Computed properties of ZrRuOsAl (F-43m)

This crystal was derived from ZrRuFeAl (F-43m) by replacing Fe by Os.

PBEsol: plane-wave DFT (VASP), gave the structure
HSE06: hybrid DFT (VASP), relaxed for itself
MACE-MPA-0: machine-learned potential, relaxed for itself
r2SCAN: meta-GGA DFT (VASP), relaxed for itself

Computing times, on virtual CPUs of a shared Intel Xeon server
Method | k-points | One run
PBEsol (VASP) | 10×10×10 | not given
r2SCAN (VASP) | 10×10×10 | not given
r2SCAN+SOC (VASP) | 10×10×10 | not given
TM (VASP) | 10×10×10 | not given
HSE06 (VASP) | 8×8×8 | not given
RPA@PBEsol (VASP) | n/a | not given
MACE-MPA-0 | n/a | under 1 s on 1 CPU
PBEsol+DMFT (w2dynamics) | 16×16×16 | 6 min on 8 CPUs
One run is the wall time to compute the 4-atom cell from scratch, at fixed geometry with those k-points, plus any analysis of its bands, orbitals and charges, which differs between methods. HSE06 (VASP) takes its exact exchange from every second k-point along each axis. The RPA's time for a cell covers about twenty starts of its program, on the primitive cell and several k-meshes, which count as one run. DMFT's k-points and times are for primitive cells, which can have fewer atoms, and one run covers its bands and all the iterations of its loop.

The Fermi velocity is from interpolated bands, which at times puts it 10 to 20% too low. HSE06 tends to make a metal's bands too wide and its moments too large, so a GGA is often nearer to measurement. The density of states is a broadened average over interpolated bands, and can be 20% or more from the value at the Fermi level itself.

Cubic, F-43m (No. 216), with a = 6.247 Å
Al 4b (0, 0, 1/2)
Os 4c (1/4, 1/4, 1/4)
Zr 4a (0, 0, 0)
Ru 4d (1/4, 1/4, 3/4)

Property | PBEsol | HSE06 | MACE-MPA-0 | r2SCAN
Formation energy (eV/atom) | −0.539 | −0.737 | −0.550 | −0.638
Volume per atom (Å³) | 15.24 | 15.30 | 15.80 | 15.47
Bulk modulus (GPa) | 221 | n/a | 214 | 218
Density of states at E_F (states/eV per atom) | 0.83 | 0.66 | n/a | 0.83
Shear modulus (GPa) | 91 | n/a | 103 | 91
Debye temperature from elasticity (K) | 385 | n/a | 409 | 385
Highest phonon at Γ (cm⁻¹) | 295 | n/a | 291 | 294
Mean Fermi velocity (10⁵ m/s) | 3.8 | 4.8 | n/a | 3.9

It has no band gap in PBEsol, and the states at the Fermi level are mainly Ru d and Os d. It has none in HSE06 either. Dynamical mean-field theory (PBEsol+DMFT in w2dynamics; U = 4.7 eV and J = 0.62 eV on Ru d) describes the paramagnet at 600 K. Such results depend on U and J. The paramagnet is a Fermi liquid. It has a mass enhancement of 1.1 and no large unscreened d moment.

At 0 K, PBEsol finds no imaginary vibration at the zone centre. The RPA's numerical error is about 5 meV per atom in a crystal with a clear gap and 15 in one without (40 in a magnetic metal), or at times three times that, so it doesn't resolve smaller differences. In RPA@PBEsol (VASP), at the PBEsol geometry and so with some strain energy, this crystal's formation energy from the elements is −0.536 eV/atom.